Relaxed structures: In2AlPAs2

One point defect at a time was put into In2AlPAs2: P vacancy (next to 3 Al and 1 In); In-on-As antisite (site 2 of 4); In vacancy (site 3 of 4). The perfect cell has 48 atoms. Its lattice was held, and the atoms relaxed.

In2AlPAs2 (P3m1), relaxed in r2SCAN+D3(BJ)-ATM:
{"group": "P3m1", "cell": {"a": 4.15, "c": 20.392}, "sites": [["Al", "1a", 0, 0, 0.1262], ["Al", "1a", 0, 0, 0.6269], ["As", "1a", 0, 0, 0.0068], ["As", "1a", 0, 0, 0.5074], ["As", "1b", "1/3", "2/3", 0.3316], ["As", "1c", "2/3", "1/3", 0.663], ["In", "1b", "1/3", "2/3", 0.4598], ["In", "1b", "1/3", "2/3", 0.9592], ["In", "1c", "2/3", "1/3", 0.2838], ["In", "1c", "2/3", "1/3", 0.7925], ["P", "1b", "1/3", "2/3", 0.8347], ["P", "1c", "2/3", "1/3", 0.1582]]}

A neutral P vacancy (next to 3 Al and 1 In) in In2AlPAs2 (P3m1), 48-atom cell, spin-polarized, relaxed in r2SCAN:
{"group": "P3m1", "cell": {"a": 8.326, "c": 20.496}, "sites": [["Al", "1c", "2/3", "1/3", 0.1274], ["Al", "1c", "2/3", "1/3", 0.6223], ["Al", "3d", 0.1663, 0.3326, 0.626], ["Al", "3d", 0.1792, 0.3584, 0.1318], ["As", "1a", 0, 0, 0.6639], ["As", "1b", "1/3", "2/3", 0.3322], ["As", "1c", "2/3", "1/3", 0.0086], ["As", "1c", "2/3", "1/3", 0.5003], ["As", "3d", 0.165, 0.3299, 0.0125], ["As", "3d", 0.1659, 0.3318, 0.5066], ["As", "3d", 0.3037, 0.1518, 0.325], ["As", "3d", 0.5006, 0.0012, 0.6625], ["In", "1a", 0, 0, 0.2414], ["In", "1a", 0, 0, 0.7933], ["In", "1b", "1/3", "2/3", 0.4598], ["In", "1b", "1/3", "2/3", 0.9631], ["In", "3d", 0.327, 0.1635, 0.4545], ["In", "3d", 0.333, 0.1665, 0.9615], ["In", "3d", 0.5002, 0.0003, 0.7928], ["In", "3d", 0.5041, 0.0082, 0.2907], ["P", "1b", "1/3", "2/3", 0.8368], ["P", "3d", 0.333, 0.1665, 0.8368], ["P", "3d", 0.5013, 0.0027, 0.1636]]}

A neutral P vacancy (next to 3 Al and 1 In) in In2AlPAs2 (P3m1), 48-atom cell, spin-polarized, relaxed in PBEsol (doubtful):
{"group": "P3m1", "cell": {"a": 8.305, "c": 20.398}, "sites": [["Al", "1c", "2/3", "1/3", 0.1283], ["Al", "1c", "2/3", "1/3", 0.6223], ["Al", "3d", 0.1663, 0.3327, 0.6266], ["Al", "3d", 0.1749, 0.3498, 0.1348], ["As", "1a", 0, 0, 0.6643], ["As", "1b", "1/3", "2/3", 0.3309], ["As", "1c", "2/3", "1/3", 0.0086], ["As", "1c", "2/3", "1/3", 0.4989], ["As", "3d", 0.1645, 0.329, 0.0141], ["As", "3d", 0.1658, 0.3317, 0.5062], ["As", "3d", 0.2944, 0.1472, 0.3231], ["As", "3d", 0.5007, 0.0014, 0.6631], ["In", "1a", 0, 0, 0.2285], ["In", "1a", 0, 0, 0.7941], ["In", "1b", "1/3", "2/3", 0.4585], ["In", "1b", "1/3", "2/3", 0.9655], ["In", "3d", 0.0002, 0.5001, 0.794], ["In", "3d", 0.3262, 0.1631, 0.4527], ["In", "3d", 0.3322, 0.1661, 0.9623], ["In", "3d", 0.5059, 0.0117, 0.2901], ["P", "1b", "1/3", "2/3", 0.8383], ["P", "3d", 0.3329, 0.1664, 0.8373], ["P", "3d", 0.5017, 0.0034, 0.1636]]}

A neutral P vacancy (next to 3 Al and 1 In) in In2AlPAs2 (P3m1), 48-atom cell, spin-polarized, relaxed in r2SCAN+D3(BJ)-ATM:
{"group": "P3m1", "cell": {"a": 8.301, "c": 20.392}, "sites": [["Al", "1a", 0, 0, 0.1277], ["Al", "1a", 0, 0, 0.622], ["Al", "3d", 0.0008, 0.5004, 0.6262], ["Al", "3d", 0.5117, 0.0234, 0.1324], ["As", "1a", 0, 0, 0.0086], ["As", "1a", 0, 0, 0.4997], ["As", "1b", "1/3", "2/3", 0.6637], ["As", "1c", "2/3", "1/3", 0.3319], ["As", "3d", 0.0015, 0.5007, 0.5066], ["As", "3d", 0.0041, 0.502, 0.0129], ["As", "3d", 0.1822, 0.3645, 0.3245], ["As", "3d", 0.332, 0.166, 0.6624], ["In", "1b", "1/3", "2/3", 0.2397], ["In", "1b", "1/3", "2/3", 0.7932], ["In", "1c", "2/3", "1/3", 0.4597], ["In", "1c", "2/3", "1/3", 0.9639], ["In", "3d", 0.1668, 0.3336, 0.9616], ["In", "3d", 0.1701, 0.3403, 0.4542], ["In", "3d", 0.3247, 0.1623, 0.2908], ["In", "3d", 0.3332, 0.1666, 0.7929], ["P", "1c", "2/3", "1/3", 0.8373], ["P", "3d", 0.1669, 0.3337, 0.8367], ["P", "3d", 0.3304, 0.1652, 0.1636]]}

A neutral In-on-As antisite (site 2 of 4) in In2AlPAs2 (P3m1), 48-atom cell, spin-polarized, relaxed in r2SCAN:
{"group": "P3m1", "cell": {"a": 8.326, "c": 20.496}, "sites": [["Al", "1c", "2/3", "1/3", 0.127], ["Al", "1c", "2/3", "1/3", 0.6257], ["Al", "3d", 0.1668, 0.3335, 0.1265], ["Al", "3d", 0.1778, 0.3555, 0.6225], ["As", "1b", "1/3", "2/3", 0.3248], ["As", "1c", "2/3", "1/3", 0.0095], ["As", "1c", "2/3", "1/3", 0.507], ["As", "3d", 0.1667, 0.3334, 0.0076], ["As", "3d", 0.1706, 0.3413, 0.5043], ["As", "3d", 0.3331, 0.1666, 0.3317], ["As", "3d", 0.5013, 0.0026, 0.6649], ["In", "1a", 0, 0, 0.2836], ["In", "1a", 0, 0, 0.6629], ["In", "1a", 0, 0, 0.7959], ["In", "1b", "1/3", "2/3", 0.4502], ["In", "1b", "1/3", "2/3", 0.9602], ["In", "3d", 0.3332, 0.1666, 0.4597], ["In", "3d", 0.3358, 0.1679, 0.9615], ["In", "3d", 0.5007, 0.0015, 0.7955], ["In", "3d", 0.502, 0.004, 0.2826], ["P", "1a", 0, 0, 0.1586], ["P", "1b", "1/3", "2/3", 0.8356], ["P", "3d", 0.3347, 0.1674, 0.8381], ["P", "3d", 0.5004, 0.0009, 0.1581]]}

A neutral In-on-As antisite (site 2 of 4) in In2AlPAs2 (P3m1), 48-atom cell, spin-polarized, relaxed in PBEsol:
{"group": "P3m1", "cell": {"a": 8.305, "c": 20.398}, "sites": [["Al", "1c", "2/3", "1/3", 0.1272], ["Al", "1c", "2/3", "1/3", 0.626], ["Al", "3d", 0.1667, 0.3335, 0.127], ["Al", "3d", 0.178, 0.3561, 0.623], ["As", "1b", "1/3", "2/3", 0.3236], ["As", "1c", "2/3", "1/3", 0.009], ["As", "1c", "2/3", "1/3", 0.5068], ["As", "3d", 0.1666, 0.3333, 0.0076], ["As", "3d", 0.1713, 0.3426, 0.5043], ["As", "3d", 0.3329, 0.1664, 0.3318], ["As", "3d", 0.5015, 0.003, 0.6656], ["In", "1a", 0, 0, 0.2835], ["In", "1a", 0, 0, 0.6616], ["In", "1a", 0, 0, 0.795], ["In", "1b", "1/3", "2/3", 0.4491], ["In", "1b", "1/3", "2/3", 0.9603], ["In", "3d", 0.3326, 0.1663, 0.46], ["In", "3d", 0.3355, 0.1678, 0.9613], ["In", "3d", 0.5008, 0.0016, 0.7961], ["In", "3d", 0.5024, 0.0049, 0.2823], ["P", "1a", 0, 0, 0.1584], ["P", "1b", "1/3", "2/3", 0.8358], ["P", "3d", 0.3337, 0.1668, 0.8378], ["P", "3d", 0.5006, 0.0011, 0.1578]]}

A neutral In-on-As antisite (site 2 of 4) in In2AlPAs2 (P3m1), 48-atom cell, spin-polarized, relaxed in r2SCAN+D3(BJ)-ATM:
{"group": "P3m1", "cell": {"a": 8.301, "c": 20.392}, "sites": [["Al", "1a", 0, 0, 0.1271], ["Al", "1a", 0, 0, 0.6259], ["Al", "3d", 0.5001, 0.0002, 0.1267], ["Al", "3d", 0.5112, 0.0223, 0.6227], ["As", "1a", 0, 0, 0.0094], ["As", "1a", 0, 0, 0.5071], ["As", "1c", "2/3", "1/3", 0.3244], ["As", "3d", 0.1668, 0.3336, 0.3318], ["As", "3d", 0.3306, 0.1653, 0.6649], ["As", "3d", 0.5, 0.0001, 0.0077], ["As", "3d", 0.5041, 0.0083, 0.5043], ["In", "1b", "1/3", "2/3", 0.2836], ["In", "1b", "1/3", "2/3", 0.6624], ["In", "1b", "1/3", "2/3", 0.7956], ["In", "1c", "2/3", "1/3", 0.4499], ["In", "1c", "2/3", "1/3", 0.9602], ["In", "3d", 0.1655, 0.331, 0.9615], ["In", "3d", 0.1668, 0.3336, 0.4598], ["In", "3d", 0.329, 0.1645, 0.2826], ["In", "3d", 0.3318, 0.1659, 0.7955], ["P", "1b", "1/3", "2/3", 0.1585], ["P", "1c", "2/3", "1/3", 0.8356], ["P", "3d", 0.1661, 0.3321, 0.838], ["P", "3d", 0.3324, 0.1662, 0.1579]]}

A neutral In vacancy (site 3 of 4) in In2AlPAs2 (P3m1), 48-atom cell, relaxed in r2SCAN:
{"group": "P3m1", "cell": {"a": 8.326, "c": 20.496}, "sites": [["Al", "1b", "1/3", "2/3", 0.1287], ["Al", "1b", "1/3", "2/3", 0.6254], ["Al", "3d", 0.3306, 0.1653, 0.6217], ["Al", "3d", 0.333, 0.1665, 0.1273], ["As", "1a", 0, 0, 0.3491], ["As", "1b", "1/3", "2/3", 0.0079], ["As", "1b", "1/3", "2/3", 0.506], ["As", "1c", "2/3", "1/3", 0.6586], ["As", "3d", 0.0036, 0.5018, 0.3332], ["As", "3d", 0.1664, 0.3328, 0.6618], ["As", "3d", 0.294, 0.147, 0.5021], ["As", "3d", 0.3334, 0.1667, 0.0071], ["In", "1a", 0, 0, 0.9583], ["In", "1c", "2/3", "1/3", 0.286], ["In", "1c", "2/3", "1/3", 0.7885], ["In", "3d", 0.0002, 0.5001, 0.9581], ["In", "3d", 0.1582, 0.3164, 0.2869], ["In", "3d", "1/6", 0.3333, 0.7908], ["In", "3d", 0.5051, 0.0101, 0.4632], ["P", "1a", 0, 0, 0.8341], ["P", "1c", "2/3", "1/3", 0.1595], ["P", "3d", 0.1661, 0.3323, 0.16], ["P", "3d", 0.5005, 0.001, 0.8338]]}

A neutral In vacancy (site 3 of 4) in In2AlPAs2 (P3m1), 48-atom cell, relaxed in PBEsol:
{"group": "P3m1", "cell": {"a": 8.305, "c": 20.398}, "sites": [["Al", "1b", "1/3", "2/3", 0.13], ["Al", "1b", "1/3", "2/3", 0.6252], ["Al", "3d", 0.3297, 0.1649, 0.6202], ["Al", "3d", 0.333, 0.1665, 0.1281], ["As", "1a", 0, 0, 0.3542], ["As", "1b", "1/3", "2/3", 0.0082], ["As", "1b", "1/3", "2/3", 0.5051], ["As", "1c", "2/3", "1/3", 0.6569], ["As", "3d", 0.0045, 0.5022, 0.3338], ["As", "3d", 0.1662, 0.3324, 0.6614], ["As", "3d", 0.2827, 0.1413, 0.5], ["As", "3d", 0.3334, 0.1667, 0.0071], ["In", "1a", 0, 0, 0.9581], ["In", "1c", "2/3", "1/3", 0.2865], ["In", "1c", "2/3", "1/3", 0.7873], ["In", "3d", 0.0003, 0.5001, 0.9578], ["In", "3d", 0.1563, 0.3127, 0.2879], ["In", "3d", 0.1666, 0.3333, 0.7905], ["In", "3d", 0.5069, 0.0137, 0.4641], ["P", "1a", 0, 0, 0.8338], ["P", "1c", "2/3", "1/3", 0.1599], ["P", "3d", 0.1659, 0.3318, 0.1609], ["P", "3d", 0.5007, 0.0014, 0.8333]]}

A neutral In vacancy (site 3 of 4) in In2AlPAs2 (P3m1), 48-atom cell, relaxed in r2SCAN+D3(BJ)-ATM:
{"group": "P3m1", "cell": {"a": 8.301, "c": 20.392}, "sites": [["Al", "1b", "1/3", "2/3", 0.1292], ["Al", "1b", "1/3", "2/3", 0.6254], ["Al", "3d", 0.3302, 0.1651, 0.6214], ["Al", "3d", 0.333, 0.1665, 0.1275], ["As", "1a", 0, 0, 0.3504], ["As", "1b", "1/3", "2/3", 0.0081], ["As", "1b", "1/3", "2/3", 0.5058], ["As", "1c", "2/3", "1/3", 0.6579], ["As", "3d", 0.0038, 0.5019, 0.3333], ["As", "3d", 0.1664, 0.3327, 0.6616], ["As", "3d", 0.2909, 0.1454, 0.5015], ["As", "3d", 0.3334, 0.1667, 0.0071], ["In", "1a", 0, 0, 0.9584], ["In", "1c", "2/3", "1/3", 0.2861], ["In", "1c", "2/3", "1/3", 0.7881], ["In", "3d", 0.0002, 0.5001, 0.9582], ["In", "3d", 0.1578, 0.3157, 0.2872], ["In", "3d", 0.1666, 0.3333, 0.7907], ["In", "3d", 0.5055, 0.011, 0.4635], ["P", "1a", 0, 0, 0.834], ["P", "1c", "2/3", "1/3", 0.1595], ["P", "3d", 0.166, 0.3321, 0.1602], ["P", "3d", 0.5006, 0.0011, 0.8336]]}
